Relaxed structures: PbV2O6

Biaxial strain was applied to PbV2O6 in the (001) plane. Positive strain is tensile. Indices refer to the conventional cell of the ordered crystal (C2/m). The atoms and the rest of the lattice relaxed, so that the only stress is the imposed one.

PbV2O6 (C2/m), +0.5% biaxial strain in the (001) plane, relaxed in rev-vdW-DF2 (VASP):
{"group": "C2/m", "cell": {"a": 15.778, "b": 3.688, "c": 9.448, "beta": 110.12}, "sites": [["O", "4i", 0.0102, 0.5, 0.1739], ["O", "4i", 0.0948, 0, 0.4563], ["O", "4i", 0.1075, 0, 0.793], ["O", "4i", 0.1602, 0.5, 0.0255], ["O", "4i", 0.1622, 0.5, 0.6928], ["O", "4i", 0.2295, 0.5, 0.3622], ["Pb", "4i", 0.127, 0, 0.2225], ["V", "4i", 0.1002, 0.5, 0.8438], ["V", "4i", 0.1623, 0, 0.6335]]}

PbV2O6 (C2/m), +1% biaxial strain in the (001) plane, relaxed in rev-vdW-DF2 (VASP):
{"group": "C2/m", "cell": {"a": 15.856, "b": 3.707, "c": 9.433, "beta": 110.01}, "sites": [["O", "4i", 0.0107, 0.5, 0.1767], ["O", "4i", 0.0959, 0, 0.4574], ["O", "4i", 0.1071, 0, 0.7929], ["O", "4i", 0.1582, 0.5, 0.0246], ["O", "4i", 0.162, 0.5, 0.6931], ["O", "4i", 0.2295, 0.5, 0.36], ["Pb", "4i", 0.1269, 0, 0.2228], ["V", "4i", 0.0993, 0.5, 0.8425], ["V", "4i", 0.1626, 0, 0.6349]]}

PbV2O6 (C2/m), +1.5% biaxial strain in the (001) plane, relaxed in rev-vdW-DF2 (VASP):
{"group": "C2/m", "cell": {"a": 15.932, "b": 3.725, "c": 9.418, "beta": 109.87}, "sites": [["O", "4i", 0.0111, 0.5, 0.1793], ["O", "4i", 0.0972, 0, 0.4586], ["O", "4i", 0.1069, 0, 0.7931], ["O", "4i", 0.1563, 0.5, 0.0239], ["O", "4i", 0.1619, 0.5, 0.6934], ["O", "4i", 0.2295, 0.5, 0.3577], ["Pb", "4i", 0.1268, 0, 0.2231], ["V", "4i", 0.0986, 0.5, 0.8415], ["V", "4i", 0.163, 0, 0.6364]]}

PbV2O6 (C2/m), +1.5% biaxial strain in the (001) plane, other dimensions held, relaxed in rev-vdW-DF2 (VASP):
{"group": "C2/m", "cell": {"a": 15.941, "b": 3.725, "c": 9.485, "beta": 110.46}, "sites": [["O", "4i", 0.011, 0.5, 0.1804], ["O", "4i", 0.0968, 0, 0.4585], ["O", "4i", 0.1073, 0, 0.7926], ["O", "4i", 0.1568, 0.5, 0.0232], ["O", "4i", 0.1616, 0.5, 0.6933], ["O", "4i", 0.2296, 0.5, 0.3568], ["Pb", "4i", 0.1262, 0, 0.2241], ["V", "4i", 0.099, 0.5, 0.8412], ["V", "4i", 0.1627, 0, 0.6364]]}
